Relaxed structures: Sn3S2Se4

The amount of P in Sn3S2Se4 was varied, by putting it in place of one S atom in cells of 36 and 18 atoms. In each cell the atoms and the lattice relaxed.

Sn3S2Se4 (P-3m1), relaxed in rev-vdW-DF2 (VASP):
{"group": "P-3m1", "cell": {"a": 3.806, "c": 18.061}, "sites": [["S", "2d", "1/3", "2/3", 0.92], ["Se", "2d", "1/3", "2/3", 0.239], ["Se", "2d", "1/3", "2/3", 0.5819], ["Sn", "1a", 0, 0, 0], ["Sn", "2c", 0, 0, 0.3284]]}

P substituting for S in Sn3S2Se4 (P-3m1), 12.5% P, spin-polarized, relaxed in rev-vdW-DF2 (VASP):
{"group": "P3m1", "cell": {"a": 7.664, "c": 17.691}, "sites": [["P", "1a", 0, 0, 0.9098], ["S", "1c", "2/3", "1/3", 0.0715], ["S", "3d", 0.0061, 0.503, 0.9138], ["S", "3d", 0.1666, 0.3333, 0.0763], ["Se", "1a", 0, 0, 0.2365], ["Se", "1a", 0, 0, 0.5871], ["Se", "1c", "2/3", "1/3", 0.4183], ["Se", "1c", "2/3", "1/3", 0.7685], ["Se", "3d", 0.0028, 0.5014, 0.5886], ["Se", "3d", 0.1634, 0.3269, 0.7709], ["Se", "3d", 0.167, 0.3341, 0.418], ["Se", "3d", 0.5004, 0.0008, 0.2363], ["Sn", "1b", "1/3", "2/3", 0.3264], ["Sn", "1b", "1/3", "2/3", 0.681], ["Sn", "1b", "1/3", "2/3", 0.998], ["Sn", "3d", 0.3322, 0.1661, 0.9914], ["Sn", "3d", 0.3327, 0.1664, 0.6785], ["Sn", "3d", 0.3329, 0.1664, 0.3271]]}

P substituting for S in Sn3S2Se4 (P-3m1), 25% P, relaxed in rev-vdW-DF2 (VASP):
18
Lattice="1.9201 -3.3254 0.0003 1.9533 3.3446 0.0358 0.3189 0.1807 34.7435" pbc="T T T"
Sn 3.802 -0.018 0.117
S 1.845 -1.147 1.521
Se 1.82 1.059 4.306
Sn 3.74 -0.049 5.912
Se 1.782 -1.179 7.504
Se 1.841 1.082 10.309
Sn 3.827 0.012 11.89
Se 1.823 -1.142 13.928
P 2.381 1.4 15.539
Sn 0.292 0.194 17.124
S 2.334 -0.845 18.553
Se 2.28 1.337 21.335
Sn 0.321 0.206 22.914
Se 2.239 -0.905 24.527
Se 2.236 1.3 27.426
Sn 0.283 0.172 29.003
Se 2.204 -0.937 30.612
S 2.203 1.273 33.426
